Relaxed structures: HgGaSe2

Hydrostatic pressure was applied to HgGaSe2. The atoms and the lattice relaxed at each pressure.

HgGaSe2 (I4/mcm), unstable to distortion according to a learned potential, relaxed in r2SCAN (VASP):
{"group": "I4/mcm", "cell": {"a": 8.046, "c": 6.12}, "sites": [["Ga", "4b", 0, 0.5, 0.25], ["Hg", "4a", 0, 0, 0.25], ["Se", "8h", 0.165, 0.335, 0.5]]}

HgGaSe2 (I4/mcm), unstable to distortion according to a learned potential, relaxed in PBEsol (VASP):
{"group": "I4/mcm", "cell": {"a": 7.704, "c": 6.21}, "sites": [["Ga", "4b", 0, 0.5, 0.25], ["Hg", "4a", 0, 0, 0.25], ["Se", "8h", 0.1725, 0.3275, 0.5]]}

HgGaSe2 (I4/mcm), unstable to distortion according to a learned potential, relaxed in GAM (VASP):
{"group": "I4/mcm", "cell": {"a": 8.682, "c": 6.236}, "sites": [["Ga", "4b", 0, 0.5, 0.25], ["Hg", "4a", 0, 0, 0.25], ["Se", "8h", 0.1549, 0.3451, 0.5]]}

HgGaSe2 (I4/mcm), at 2 GPa, relaxed in r2SCAN (VASP):
{"group": "I4/mcm", "cell": {"a": 7.826, "c": 6.114}, "sites": [["Ga", "4b", 0, 0.5, 0.25], ["Hg", "4a", 0, 0, 0.25], ["Se", "8h", 0.169, 0.331, 0.5]]}

HgGaSe2 (I4/mcm), at 2 GPa, relaxed in PBEsol (VASP):
{"group": "I4/mcm", "cell": {"a": 7.523, "c": 6.206}, "sites": [["Ga", "4b", 0, 0.5, 0.25], ["Hg", "4a", 0, 0, 0.25], ["Se", "8h", 0.1762, 0.3238, 0]]}

HgGaSe2 (I4/mcm), at 2 GPa, relaxed in GAM (VASP):
{"group": "I4/mcm", "cell": {"a": 8.269, "c": 6.222}, "sites": [["Ga", "4b", 0, 0.5, 0.25], ["Hg", "4a", 0, 0, 0.25], ["Se", "8h", 0.1619, 0.3381, 0.5]]}

HgGaSe2 (I4/mcm), at 4 GPa, relaxed in r2SCAN (VASP) (doubtful):
{"group": "I4/mcm", "cell": {"a": 7.659, "c": 6.113}, "sites": [["Ga", "4b", 0, 0.5, 0.25], ["Hg", "4a", 0, 0, 0.25], ["Se", "8h", 0.172, 0.328, 0.5]]}

HgGaSe2 (I4/mcm), at 4 GPa, relaxed in PBEsol (VASP):
{"group": "I4/mcm", "cell": {"a": 7.404, "c": 6.177}, "sites": [["Ga", "4b", 0, 0.5, 0.25], ["Hg", "4a", 0, 0, 0.25], ["Se", "8h", 0.1789, 0.3211, 0]]}

HgGaSe2 (I4/mcm), at 4 GPa, relaxed in GAM (VASP):
{"group": "I4/mcm", "cell": {"a": 8.026, "c": 6.198}, "sites": [["Ga", "4b", 0, 0.5, 0.25], ["Hg", "4a", 0, 0, 0.25], ["Se", "8h", 0.1662, 0.3338, 0.5]]}

HgGaSe2 (I4/mcm), at 6 GPa, relaxed in r2SCAN (VASP) (doubtful):
{"group": "I4/mcm", "cell": {"a": 7.482, "c": 6.166}, "sites": [["Ga", "4b", 0, 0.5, 0.25], ["Hg", "4a", 0, 0, 0.25], ["Se", "8h", 0.1749, 0.3251, 0]]}

HgGaSe2 (I4/mcm), at 6 GPa, relaxed in PBEsol (VASP):
{"group": "I4/mcm", "cell": {"a": 7.308, "c": 6.15}, "sites": [["Ga", "4b", 0, 0.5, 0.25], ["Hg", "4a", 0, 0, 0.25], ["Se", "8h", 0.181, 0.319, 0]]}

HgGaSe2 (I4/mcm), at 6 GPa, relaxed in GAM (VASP):
{"group": "I4/mcm", "cell": {"a": 7.839, "c": 6.188}, "sites": [["Ga", "4b", 0, 0.5, 0.25], ["Hg", "4a", 0, 0, 0.25], ["Se", "8h", 0.1695, 0.3305, 0.5]]}

HgGaSe2 (I4/mcm), at 8 GPa, relaxed in r2SCAN (VASP):
{"group": "I4/mcm", "cell": {"a": 7.386, "c": 6.148}, "sites": [["Ga", "4b", 0, 0.5, 0.25], ["Hg", "4a", 0, 0, 0.25], ["Se", "8h", 0.1769, 0.3231, 0]]}

HgGaSe2 (I4/mcm), at 8 GPa, relaxed in PBEsol (VASP):
{"group": "I4/mcm", "cell": {"a": 7.226, "c": 6.127}, "sites": [["Ga", "4b", 0, 0.5, 0.25], ["Hg", "4a", 0, 0, 0.25], ["Se", "8h", 0.1829, 0.3171, 0]]}

HgGaSe2 (I4/mcm), at 8 GPa, relaxed in GAM (VASP):
{"group": "I4/mcm", "cell": {"a": 7.656, "c": 6.216}, "sites": [["Ga", "4b", 0, 0.5, 0.25], ["Hg", "4a", 0, 0, 0.25], ["Se", "8h", 0.1727, 0.3273, 0.5]]}
